Relaxed structures: SrPbP

Hydrostatic pressure was applied to SrPbP. The atoms and the lattice relaxed at each pressure.

SrPbP (P4/nmm), relaxed in r2SCAN (our DFT code):
{"group": "P4/nmm", "origin": 2, "cell": {"a": 4.437, "c": 9.193}, "sites": [["P", "2c", 0.25, 0.25, 0.1702], ["Pb", "2c", 0.25, 0.25, 0.4474], ["Sr", "2c", 0.25, 0.25, 0.8383]]}

SrPbP (P4/nmm), relaxed in N12 (VASP):
{"group": "P4/nmm", "origin": 2, "cell": {"a": 4.378, "c": 9.171}, "sites": [["P", "2c", 0.25, 0.25, 0.1664], ["Pb", "2c", 0.25, 0.25, 0.4423], ["Sr", "2c", 0.25, 0.25, 0.8388]]}

SrPbP (P4/nmm), relaxed in r2SCAN+SOC (our DFT code):
{"group": "P4/nmm", "origin": 2, "cell": {"a": 4.44, "c": 9.16}, "sites": [["P", "2c", 0.25, 0.25, 0.17], ["Pb", "2c", 0.25, 0.25, 0.4477], ["Sr", "2c", 0.25, 0.25, 0.8373]]}

SrPbP (P4/nmm), relaxed in optB88-vdW (SIESTA):
{"group": "P4/nmm", "origin": 2, "cell": {"a": 4.442, "c": 9.293}, "sites": [["P", "2c", 0.25, 0.25, 0.1658], ["Pb", "2c", 0.25, 0.25, 0.4473], ["Sr", "2c", 0.25, 0.25, 0.8389]]}

SrPbP (P4/nmm), at 1.5 GPa, relaxed in r2SCAN (our DFT code):
{"group": "P4/nmm", "origin": 2, "cell": {"a": 4.389, "c": 9.087}, "sites": [["P", "2c", 0.25, 0.25, 0.1689], ["Pb", "2c", 0.25, 0.25, 0.4479], ["Sr", "2c", 0.25, 0.25, 0.837]]}

SrPbP (P4/nmm), at 1.5 GPa, relaxed in PBEsol (our DFT code):
{"group": "P4/nmm", "origin": 2, "cell": {"a": 4.331, "c": 8.998}, "sites": [["P", "2c", 0.25, 0.25, 0.1652], ["Pb", "2c", 0.25, 0.25, 0.4466], ["Sr", "2c", 0.25, 0.25, 0.8355]]}

SrPbP (P4/nmm), at 1.5 GPa, relaxed in N12 (VASP):
{"group": "P4/nmm", "origin": 2, "cell": {"a": 4.329, "c": 9.055}, "sites": [["P", "2c", 0.25, 0.25, 0.1652], ["Pb", "2c", 0.25, 0.25, 0.4431], ["Sr", "2c", 0.25, 0.25, 0.8373]]}

SrPbP (P4/nmm), at 1.5 GPa, relaxed in r2SCAN+SOC (our DFT code):
{"group": "P4/nmm", "origin": 2, "cell": {"a": 4.392, "c": 9.055}, "sites": [["P", "2c", 0.25, 0.25, 0.1688], ["Pb", "2c", 0.25, 0.25, 0.4483], ["Sr", "2c", 0.25, 0.25, 0.836]]}

SrPbP (P4/nmm), at 1.5 GPa, relaxed in HSE06 (our DFT code):
{"group": "P4/nmm", "origin": 2, "cell": {"a": 4.372, "c": 9.117}, "sites": [["P", "2c", 0.25, 0.25, 0.1695], ["Pb", "2c", 0.25, 0.25, 0.4467], ["Sr", "2c", 0.25, 0.25, 0.8384]]}

SrPbP (P4/nmm), at 3 GPa, relaxed in r2SCAN (our DFT code):
{"group": "P4/nmm", "origin": 2, "cell": {"a": 4.347, "c": 8.994}, "sites": [["P", "2c", 0.25, 0.25, 0.1678], ["Pb", "2c", 0.25, 0.25, 0.4483], ["Sr", "2c", 0.25, 0.25, 0.8358]]}

SrPbP (P4/nmm), at 3 GPa, relaxed in PBEsol (our DFT code):
{"group": "P4/nmm", "origin": 2, "cell": {"a": 4.291, "c": 8.904}, "sites": [["P", "2c", 0.25, 0.25, 0.1637], ["Pb", "2c", 0.25, 0.25, 0.4467], ["Sr", "2c", 0.25, 0.25, 0.8338]]}

SrPbP (P4/nmm), at 3 GPa, relaxed in N12 (VASP):
{"group": "P4/nmm", "origin": 2, "cell": {"a": 4.288, "c": 8.954}, "sites": [["P", "2c", 0.25, 0.25, 0.1639], ["Pb", "2c", 0.25, 0.25, 0.4435], ["Sr", "2c", 0.25, 0.25, 0.8357]]}

SrPbP (P4/nmm), at 3 GPa, relaxed in r2SCAN+SOC (our DFT code):
{"group": "P4/nmm", "origin": 2, "cell": {"a": 4.35, "c": 8.964}, "sites": [["P", "2c", 0.25, 0.25, 0.1677], ["Pb", "2c", 0.25, 0.25, 0.4486], ["Sr", "2c", 0.25, 0.25, 0.8348]]}

SrPbP (P4/nmm), at 3 GPa, relaxed in HSE06 (our DFT code):
{"group": "P4/nmm", "origin": 2, "cell": {"a": 4.331, "c": 9.017}, "sites": [["P", "2c", 0.25, 0.25, 0.1683], ["Pb", "2c", 0.25, 0.25, 0.4471], ["Sr", "2c", 0.25, 0.25, 0.8371]]}

SrPbP (P4/nmm), at 4.5 GPa, relaxed in r2SCAN (our DFT code):
{"group": "P4/nmm", "origin": 2, "cell": {"a": 4.31, "c": 8.912}, "sites": [["P", "2c", 0.25, 0.25, 0.1666], ["Pb", "2c", 0.25, 0.25, 0.4484], ["Sr", "2c", 0.25, 0.25, 0.8346]]}

SrPbP (P4/nmm), at 4.5 GPa, relaxed in PBEsol (our DFT code):
{"group": "P4/nmm", "origin": 2, "cell": {"a": 4.254, "c": 8.821}, "sites": [["P", "2c", 0.25, 0.25, 0.1622], ["Pb", "2c", 0.25, 0.25, 0.4465], ["Sr", "2c", 0.25, 0.25, 0.8323]]}

SrPbP (P4/nmm), at 4.5 GPa, relaxed in N12 (VASP):
{"group": "P4/nmm", "origin": 2, "cell": {"a": 4.25, "c": 8.867}, "sites": [["P", "2c", 0.25, 0.25, 0.1622], ["Pb", "2c", 0.25, 0.25, 0.4432], ["Sr", "2c", 0.25, 0.25, 0.8338]]}

SrPbP (P4/nmm), at 4.5 GPa, relaxed in r2SCAN+SOC (our DFT code):
{"group": "P4/nmm", "origin": 2, "cell": {"a": 4.312, "c": 8.884}, "sites": [["P", "2c", 0.25, 0.25, 0.1665], ["Pb", "2c", 0.25, 0.25, 0.4487], ["Sr", "2c", 0.25, 0.25, 0.8337]]}

SrPbP (P4/nmm), at 4.5 GPa, relaxed in HSE06 (our DFT code):
{"group": "P4/nmm", "origin": 2, "cell": {"a": 4.294, "c": 8.931}, "sites": [["P", "2c", 0.25, 0.25, 0.1671], ["Pb", "2c", 0.25, 0.25, 0.4473], ["Sr", "2c", 0.25, 0.25, 0.8359]]}

SrPbP (P4/nmm), at 4.5 GPa, relaxed in optB88-vdW (SIESTA):
{"group": "P4/nmm", "origin": 2, "cell": {"a": 4.316, "c": 8.983}, "sites": [["P", "2c", 0.25, 0.25, 0.1621], ["Pb", "2c", 0.25, 0.25, 0.4482], ["Sr", "2c", 0.25, 0.25, 0.8338]]}
